LiIBr2 (P63/mmc)

This crystal was built from KIBr2 (P63/mmc) by replacing K by Li.

Our DFT code relaxed the cell in r2SCAN, with our DFT code's soft PAW datasets, plane waves to 500 eV, Gaussian smearing of 0.02 eV. A copy was also relaxed with the hybrid HSE06 (VASP) and PBEsol (our DFT code).

Computing times, on virtual CPUs of a shared AMD EPYC server
Method | k-points | One run
r2SCAN (our DFT code) | 6×6×2 | 21 s on 1 CPU
PBEsol (our DFT code) | 6×6×2 | 13 s on 1 CPU
SCAN (VASP) | 6×6×2 | not given
DD-RSH-CAM (VASP) | 4×4×1 | not given
HSE06 (VASP) | 4×4×1 | not given
One run is the wall time to compute the 8-atom cell from scratch, at fixed geometry with those k-points, plus any analysis of its bands, orbitals and charges, which differs between methods. One run of DD-RSH-CAM (VASP) leaves out the run for its permittivity. Semilocal runs correct the energies, forces and stresses of HSE06 (VASP) for a coarse k-mesh, and a single run's time leaves them out.

The cell's proportions changed by 28% as it relaxed. Spin-orbit coupling is left out of the properties listed below, though the crystal holds I. The formation energy's elemental references include the Br2 molecule and the I2 molecule. The HSE06 k-mesh is coarse, which can put its gap about 0.05 eV off.

The crystal is hexagonal (P63/mmc). Its primitive cell in JSON:
{"lattice_angstrom": [[4.2245, 0.0, 0.0], [-2.1122, 3.6585, 0.0], [0.0, 0.0, 16.3199]], "species": ["Li", "Li", "Br", "Br", "Br", "Br", "I", "I"], "fractional": [[0.0, 0.0, 0.0], [0.0, 0.0, 0.5], [0.3333, 0.6667, 0.083], [0.6667, 0.3333, 0.917], [0.6667, 0.3333, 0.583], [0.3333, 0.6667, 0.417], [0.3333, 0.6667, 0.25], [0.6667, 0.3333, 0.75]]}

Band gap (eV): r2SCAN gives 0.99, HSE06 gives 1.93, PBEsol gives 0.62
Formation energy (eV/atom): r2SCAN gives −1.013, HSE06 gives −0.908, PBEsol gives −0.961
Volume per atom (Å³): r2SCAN gives 31.53, HSE06 gives 31.80, PBEsol gives 30.32
Harmonic-mean electron mass (m_e): r2SCAN gives 0.374, HSE06 gives 0.370, PBEsol gives 0.331

In r2SCAN the gap is direct; the valence edge is mainly I p; the conduction edge is mainly I p and Br p. The hybrid DD-RSH-CAM in the program VASP disagrees on the band gap, giving 2.51 eV.

At 0 K, r2SCAN finds a vibration that is very soft or unstable.